Relaxed structures: InAl3As4

In InAl3As4, one In atom in 4 was replaced by Ga, Cd or Pb. All runs used one cell of 32 atoms, in which the atoms and the lattice relaxed.

InAl3As4 (Pmm2), relaxed in r2SCAN+rVV10:
{"group": "Pmm2", "cell": {"a": 4.071, "b": 8.154, "c": 5.766}, "sites": [["Al", "1c", 0.5, 0, 0.5005], ["Al", "2g", 0, 0.2426, 0.0002], ["As", "1a", 0, 0, 0.2576], ["As", "1b", 0, 0.5, 0.2198], ["As", "2h", 0.5, 0.2367, 0.7605], ["In", "1d", 0.5, 0.5, 0.5007]]}

Ga substituting for In in InAl3As4 (Pmm2), 1 in 4, relaxed in r2SCAN:
{"group": "Fmm2", "cell": {"a": 16.272, "b": 16.275, "c": 11.507}, "sites": [["Al", "8b", 0.25, 0.25, 0.1245], ["Al", "8c", 0, 0.2481, 0.6252], ["Al", "16e", 0.1239, 0.1281, 0.8728], ["Al", "16e", 0.1242, 0.1275, 0.3772], ["As", "8c", 0, 0.1248, 0.502], ["As", "8c", 0, 0.1329, 0.9947], ["As", "8d", 0.1185, 0, 0.7579], ["As", "8d", 0.1259, 0, 0.2646], ["As", "16e", 0.1247, 0.2491, 0.2471], ["As", "16e", 0.2492, 0.1313, 0.9936], ["Ga", "4a", 0, 0, 0.626], ["In", "4a", 0, 0, 0.1244], ["In", "8d", 0.2483, 0, 0.6247]]}

Ga substituting for In in InAl3As4 (Pmm2), 1 in 4, relaxed in PBEsol:
{"group": "Fmm2", "cell": {"a": 16.252, "b": 16.257, "c": 11.49}, "sites": [["Al", "8b", 0.25, 0.25, 0.3753], ["Al", "8d", 0.2481, 0, 0.3748], ["Al", "16e", 0.1276, 0.1241, 0.6227], ["Al", "16e", 0.128, 0.1239, 0.1273], ["As", "8c", 0, 0.1185, 0.2425], ["As", "8c", 0, 0.1259, 0.7358], ["As", "8d", 0.1246, 0, 0.4979], ["As", "8d", 0.1327, 0, 0.0051], ["As", "16e", 0.1311, 0.2492, 0.0063], ["As", "16e", 0.2491, 0.1247, 0.7528], ["Ga", "4a", 0, 0, 0.3742], ["In", "4a", 0, 0, 0.8756], ["In", "8c", 0, 0.2482, 0.3753]]}

Ga substituting for In in InAl3As4 (Pmm2), 1 in 4, relaxed in r2SCAN+rVV10:
{"group": "Fmm2", "cell": {"a": 16.227, "b": 16.231, "c": 11.474}, "sites": [["Al", "8b", 0.25, 0.25, 0.3746], ["Al", "8c", 0, 0.2481, 0.8752], ["Al", "16e", 0.1239, 0.128, 0.1227], ["Al", "16e", 0.1242, 0.1275, 0.6272], ["As", "8c", 0, 0.1247, 0.7521], ["As", "8c", 0, 0.1329, 0.2447], ["As", "8d", 0.1185, 0, 0.0078], ["As", "8d", 0.1259, 0, 0.5145], ["As", "16e", 0.1247, 0.2491, 0.4972], ["As", "16e", 0.2492, 0.1313, 0.2436], ["Ga", "4a", 0, 0, 0.8759], ["In", "4a", 0, 0, 0.3743], ["In", "8d", 0.2483, 0, 0.8746]]}

Cd substituting for In in InAl3As4 (Pmm2), 1 in 4, relaxed in r2SCAN:
{"group": "Fmm2", "cell": {"a": 16.253, "b": 16.338, "c": 11.616}, "sites": [["Al", "8b", 0.25, 0.25, 0.1246], ["Al", "8c", 0, 0.2487, 0.6239], ["Al", "16e", 0.1241, 0.1295, 0.3746], ["Al", "16e", 0.1253, 0.128, 0.8753], ["As", "8c", 0, 0.1316, 0.4937], ["As", "8c", 0, 0.1319, 0.9955], ["As", "8d", 0.123, 0, 0.7669], ["As", "8d", 0.1254, 0, 0.2651], ["As", "16e", 0.1251, 0.2492, 0.7459], ["As", "16e", 0.2493, 0.1315, 0.4953], ["Cd", "4a", 0, 0, 0.621], ["In", "4a", 0, 0, 0.1241], ["In", "8d", 0.2476, 0, 0.6256]]}

Cd substituting for In in InAl3As4 (Pmm2), 1 in 4, relaxed in PBEsol:
{"group": "Fmm2", "cell": {"a": 16.238, "b": 16.303, "c": 11.591}, "sites": [["Al", "8b", 0.25, 0.25, 0.1247], ["Al", "8c", 0, 0.2486, 0.624], ["Al", "16e", 0.124, 0.1295, 0.3747], ["Al", "16e", 0.1254, 0.1279, 0.8752], ["As", "8c", 0, 0.1308, 0.4944], ["As", "8c", 0, 0.1317, 0.9955], ["As", "8d", 0.1223, 0, 0.7657], ["As", "8d", 0.1254, 0, 0.2647], ["As", "16e", 0.1251, 0.2492, 0.746], ["As", "16e", 0.2493, 0.1312, 0.4954], ["Cd", "4a", 0, 0, 0.6211], ["In", "4a", 0, 0, 0.1241], ["In", "8d", 0.2476, 0, 0.626]]}

Cd substituting for In in InAl3As4 (Pmm2), 1 in 4, relaxed in r2SCAN+rVV10:
{"group": "Fmm2", "cell": {"a": 16.205, "b": 16.29, "c": 11.583}, "sites": [["Al", "8b", 0.25, 0.25, 0.1247], ["Al", "8c", 0, 0.2486, 0.624], ["Al", "16e", 0.1241, 0.1294, 0.3746], ["Al", "16e", 0.1253, 0.128, 0.8753], ["As", "8c", 0, 0.1315, 0.4937], ["As", "8c", 0, 0.1319, 0.9955], ["As", "8d", 0.1229, 0, 0.7668], ["As", "8d", 0.1254, 0, 0.265], ["As", "16e", 0.1251, 0.2492, 0.746], ["As", "16e", 0.2493, 0.1314, 0.4953], ["Cd", "4a", 0, 0, 0.6208], ["In", "4a", 0, 0, 0.124], ["In", "8d", 0.2475, 0, 0.6255]]}

Pb substituting for In in InAl3As4 (Pmm2), 1 in 4, relaxed in r2SCAN:
{"group": "Fmm2", "cell": {"a": 16.36, "b": 16.449, "c": 11.631}, "sites": [["Al", "8b", 0.25, 0.25, 0.1242], ["Al", "8c", 0, 0.248, 0.1251], ["Al", "16e", 0.1255, 0.1294, 0.8768], ["Al", "16e", 0.1259, 0.1299, 0.3729], ["As", "8c", 0, 0.1307, 0.9954], ["As", "8c", 0, 0.1405, 0.487], ["As", "8d", 0.1244, 0, 0.2661], ["As", "8d", 0.1299, 0, 0.7721], ["As", "16e", 0.1256, 0.2491, 0.7454], ["As", "16e", 0.2494, 0.1318, 0.4958], ["In", "4a", 0, 0, 0.1251], ["In", "8d", 0.2491, 0, 0.1249], ["Pb", "4a", 0, 0, 0.6216]]}

Pb substituting for In in InAl3As4 (Pmm2), 1 in 4, relaxed in PBEsol:
{"group": "Fmm2", "cell": {"a": 16.347, "b": 16.414, "c": 11.612}, "sites": [["Al", "8b", 0.25, 0.25, 0.1242], ["Al", "8c", 0, 0.2481, 0.1256], ["Al", "16e", 0.1255, 0.1296, 0.8768], ["Al", "16e", 0.126, 0.1297, 0.3729], ["As", "8c", 0, 0.1307, 0.9954], ["As", "8c", 0, 0.1399, 0.4874], ["As", "8d", 0.1244, 0, 0.2654], ["As", "8d", 0.13, 0, 0.7715], ["As", "16e", 0.1256, 0.2492, 0.7455], ["As", "16e", 0.2495, 0.1316, 0.4958], ["In", "4a", 0, 0, 0.1248], ["In", "8d", 0.2491, 0, 0.1249], ["Pb", "4a", 0, 0, 0.622]]}

Pb substituting for In in InAl3As4 (Pmm2), 1 in 4, relaxed in r2SCAN+rVV10:
{"group": "Fmm2", "cell": {"a": 16.311, "b": 16.402, "c": 11.596}, "sites": [["Al", "8b", 0.25, 0.25, 0.1242], ["Al", "8c", 0, 0.248, 0.1254], ["Al", "16e", 0.1255, 0.1294, 0.8768], ["Al", "16e", 0.126, 0.1298, 0.3729], ["As", "8c", 0, 0.1307, 0.9955], ["As", "8c", 0, 0.1405, 0.487], ["As", "8d", 0.1245, 0, 0.266], ["As", "8d", 0.1298, 0, 0.772], ["As", "16e", 0.1256, 0.2491, 0.7455], ["As", "16e", 0.2495, 0.1318, 0.4958], ["In", "4a", 0, 0, 0.125], ["In", "8d", 0.2492, 0, 0.1248], ["Pb", "4a", 0, 0, 0.6213]]}
